Relaxed structures: Nb2Mo2S3Se5

In Nb2Mo2S3Se5, one Nb atom in 6 (site 2 of 2) was replaced by Cr or Ta. All runs used one cell of 36 atoms, in which the atoms and the lattice relaxed.

Nb2Mo2S3Se5 (P3m1), relaxed in rVV10 (our DFT code):
{"group": "P3m1", "cell": {"a": 3.381, "c": 25.509}, "sites": [["Mo", "1a", 0, 0, 0.3799], ["Mo", "1a", 0, 0, 0.8741], ["Nb", "1c", "2/3", "1/3", 0.1202], ["Nb", "1c", "2/3", "1/3", 0.6283], ["S", "1a", 0, 0, 0.0598], ["S", "1a", 0, 0, 0.6888], ["S", "1c", "2/3", "1/3", 0.4388], ["Se", "1a", 0, 0, 0.1893], ["Se", "1a", 0, 0, 0.5593], ["Se", "1c", "2/3", "1/3", 0.3134], ["Se", "1c", "2/3", "1/3", 0.8084], ["Se", "1c", "2/3", "1/3", 0.9398]]}

Cr substituting for Nb (site 2 of 2) in Nb2Mo2S3Se5 (P3m1), 1 in 6, spin-polarized, relaxed in rVV10 (our DFT code):
{"group": "P31m", "cell": {"a": 5.828, "c": 25.486}, "sites": [["Cr", "1a", 0, 0, 0.3718], ["Mo", "3c", 0, 0.6665, 0.1266], ["Mo", "3c", 0, 0.6665, 0.6195], ["Nb", "1a", 0, 0, 0.8799], ["Nb", "2b", "1/3", "2/3", 0.3712], ["Nb", "2b", "1/3", "2/3", 0.8799], ["S", "1a", 0, 0, 0.5605], ["S", "2b", "1/3", "2/3", 0.5602], ["S", "3c", 0, 0.6667, 0.9405], ["S", "3c", 0, 0.6802, 0.3131], ["Se", "1a", 0, 0, 0.0605], ["Se", "1a", 0, 0, 0.1924], ["Se", "1a", 0, 0, 0.6863], ["Se", "2b", "1/3", "2/3", 0.0605], ["Se", "2b", "1/3", "2/3", 0.1926], ["Se", "2b", "1/3", "2/3", 0.6862], ["Se", "3c", 0, 0.6667, 0.8105], ["Se", "3c", 0, 0.6778, 0.4389]]}

Cr substituting for Nb (site 2 of 2) in Nb2Mo2S3Se5 (P3m1), 1 in 6, spin-polarized, relaxed in r2SCAN+rVV10 (VASP):
{"group": "P31m", "cell": {"a": 5.76, "c": 25.431}, "sites": [["Cr", "1a", 0, 0, 0.3719], ["Mo", "3c", 0, 0.6665, 0.1261], ["Mo", "3c", 0, 0.6666, 0.6202], ["Nb", "1a", 0, 0, 0.8796], ["Nb", "2b", "1/3", "2/3", 0.3716], ["Nb", "2b", "1/3", "2/3", 0.8796], ["S", "1a", 0, 0, 0.5617], ["S", "2b", "1/3", "2/3", 0.5615], ["S", "3c", 0, 0.6666, 0.9397], ["S", "3c", 0, 0.6758, 0.3136], ["Se", "1a", 0, 0, 0.0611], ["Se", "1a", 0, 0, 0.1909], ["Se", "1a", 0, 0, 0.6857], ["Se", "2b", "1/3", "2/3", 0.0611], ["Se", "2b", "1/3", "2/3", 0.1911], ["Se", "2b", "1/3", "2/3", 0.6857], ["Se", "3c", 0, 0.6667, 0.8114], ["Se", "3c", 0, 0.675, 0.4384]]}

Ta substituting for Nb (site 2 of 2) in Nb2Mo2S3Se5 (P3m1), 1 in 6, relaxed in rVV10 (our DFT code):
{"group": "P31m", "cell": {"a": 5.855, "c": 25.529}, "sites": [["Mo", "3c", 0, 0.6667, 0.1258], ["Mo", "3c", 0, 0.6667, 0.6203], ["Nb", "1a", 0, 0, 0.8799], ["Nb", "2b", "1/3", "2/3", 0.3719], ["Nb", "2b", "1/3", "2/3", 0.8799], ["S", "1a", 0, 0, 0.5614], ["S", "2b", "1/3", "2/3", 0.5614], ["S", "3c", 0, 0.6667, 0.9402], ["S", "3c", 0, 0.6682, 0.3113], ["Se", "1a", 0, 0, 0.0601], ["Se", "1a", 0, 0, 0.1914], ["Se", "1a", 0, 0, 0.6867], ["Se", "2b", "1/3", "2/3", 0.0601], ["Se", "2b", "1/3", "2/3", 0.1914], ["Se", "2b", "1/3", "2/3", 0.6867], ["Se", "3c", 0, 0.6667, 0.8108], ["Se", "3c", 0, 0.6676, 0.4406], ["Ta", "1a", 0, 0, 0.3713]]}

Ta substituting for Nb (site 2 of 2) in Nb2Mo2S3Se5 (P3m1), 1 in 6, relaxed in r2SCAN+rVV10 (VASP):
{"group": "P31m", "cell": {"a": 5.782, "c": 25.447}, "sites": [["Mo", "3c", 0, 0.6667, 0.1256], ["Mo", "3c", 0, 0.6667, 0.6206], ["Nb", "1a", 0, 0, 0.8796], ["Nb", "2b", "1/3", "2/3", 0.3721], ["Nb", "2b", "1/3", "2/3", 0.8796], ["S", "1a", 0, 0, 0.5622], ["S", "2b", "1/3", "2/3", 0.5622], ["S", "3c", 0, 0.6667, 0.9394], ["S", "3c", 0, 0.668, 0.3121], ["Se", "1a", 0, 0, 0.0609], ["Se", "1a", 0, 0, 0.1903], ["Se", "1a", 0, 0, 0.6859], ["Se", "2b", "1/3", "2/3", 0.0609], ["Se", "2b", "1/3", "2/3", 0.1903], ["Se", "2b", "1/3", "2/3", 0.6859], ["Se", "3c", 0, 0.6667, 0.8116], ["Se", "3c", 0, 0.6675, 0.4398], ["Ta", "1a", 0, 0, 0.3716]]}
